Relaxed structures: SnO2

In SnO2, every Sn atom was replaced by V or W. Each began in the structure of SnO2, and the atoms and the lattice relaxed within its symmetry.

SnO2 (Pbcn), relaxed in r2SCAN+rVV10 (VASP):
{"group": "Pbcn", "cell": {"a": 4.723, "b": 5.727, "c": 5.226}, "sites": [["O", "8d", 0.2307, 0.1064, 0.0785], ["Sn", "4c", 0, 0.1657, 0.75]]}

SnO2 (Pbcn), relaxed in vdW-DF (SIESTA):
{"group": "Pbcn", "cell": {"a": 4.903, "b": 5.923, "c": 5.403}, "sites": [["O", "8d", 0.2325, 0.1014, 0.0747], ["Sn", "4c", 0, 0.1705, 0.75]]}

VO2 (Pbcn), spin-polarized, unstable to distortion according to a learned potential, relaxed in vdW-DF (SIESTA):
{"group": "Pbcn", "cell": {"a": 4.5, "b": 5.519, "c": 4.915}, "sites": [["O", "8d", 0.2305, 0.126, 0.0856], ["V", "4c", 0, 0.1671, 0.75]]}

WO2 (Pbcn), relaxed in r2SCAN+rVV10 (VASP):
{"group": "Pbcn", "cell": {"a": 4.876, "b": 5.686, "c": 4.695}, "sites": [["O", "8d", 0.2491, 0.3552, 0.5998], ["W", "4c", 0, 0.1048, 0.75]]}

WO2 (Pbcn), relaxed in vdW-DF (SIESTA):
{"group": "Pbcn", "cell": {"a": 4.947, "b": 5.774, "c": 4.796}, "sites": [["O", "8d", 0.2495, 0.1437, 0.0999], ["W", "4c", 0, 0.1074, 0.75]]}

WO2 (Pbcn), held on the lattice of SnO2, relaxed in r2SCAN (VASP):
{"group": "Pbcn", "cell": {"a": 4.739, "b": 5.753, "c": 5.248}, "sites": [["O", "8d", 0.2435, 0.1505, 0.0918], ["W", "4c", 0, 0.1017, 0.75]]}

WO2 (Pbcn), held on the lattice of SnO2, relaxed in PBEsol (VASP):
{"group": "Pbcn", "cell": {"a": 4.748, "b": 5.757, "c": 5.254}, "sites": [["O", "8d", 0.2407, 0.1507, 0.0914], ["W", "4c", 0, 0.1047, 0.75]]}

WO2 (Pbcn), held on the lattice of SnO2, relaxed in vdW-DF (SIESTA):
{"group": "Pbcn", "cell": {"a": 4.903, "b": 5.922, "c": 5.403}, "sites": [["O", "8d", 0.2387, 0.146, 0.0952], ["W", "4c", 0, 0.1031, 0.75]]}
